Relaxed structures: SrAuBi

The crystal structure of SrAuBi was changed from P-6m2 to I41md, R3m or P4/nmm. The composition was held, and the atoms and the lattice relaxed within each structure's symmetry.

SrAuBi (I41md), relaxed in r2SCAN:
{"group": "I4_1md", "cell": {"a": 4.682, "c": 16.962}, "sites": [["Au", "4a", 0, 0, 0.5806], ["Bi", "4a", 0, 0, 0.417], ["Sr", "4a", 0, 0, 0.0021]]}

SrAuBi (I41md), relaxed in PBEsol:
{"group": "I4_1md", "cell": {"a": 4.624, "c": 16.876}, "sites": [["Au", "4a", 0, 0, 0.5802], ["Bi", "4a", 0, 0, 0.4172], ["Sr", "4a", 0, 0, 0.0025]]}

SrAuBi (R3m), relaxed in r2SCAN:
{"group": "R3m", "cell": {"a": 4.851, "c": 27.367}, "sites": [["Au", "3a", 0, 0, 0.2748], ["Au", "3a", 0, 0, 0.7569], ["Bi", "3a", 0, 0, 0.4109], ["Bi", "3a", 0, 0, 0.5834], ["Sr", "3a", 0, 0, 0.1617], ["Sr", "3a", 0, 0, 0.9989]]}

SrAuBi (R3m), relaxed in PBEsol:
{"group": "R3m", "cell": {"a": 4.816, "c": 26.505}, "sites": [["Au", "3a", 0, 0, 0.2437], ["Au", "3a", 0, 0, 0.7213], ["Bi", "3a", 0, 0, 0.4181], ["Bi", "3a", 0, 0, 0.5918], ["Sr", "3a", 0, 0, 0.0009], ["Sr", "3a", 0, 0, 0.8377]]}

SrAuBi (P4/nmm), relaxed in r2SCAN:
{"group": "P4/nmm", "origin": 2, "cell": {"a": 4.997, "c": 7.261}, "sites": [["Au", "2a", 0.25, 0.75, 0], ["Bi", "2c", 0.25, 0.25, 0.2333], ["Sr", "2c", 0.25, 0.25, 0.7185]]}

SrAuBi (P4/nmm), relaxed in PBEsol:
{"group": "P4/nmm", "origin": 2, "cell": {"a": 4.923, "c": 7.219}, "sites": [["Au", "2a", 0.25, 0.75, 0], ["Bi", "2c", 0.25, 0.25, 0.2323], ["Sr", "2c", 0.25, 0.25, 0.7158]]}
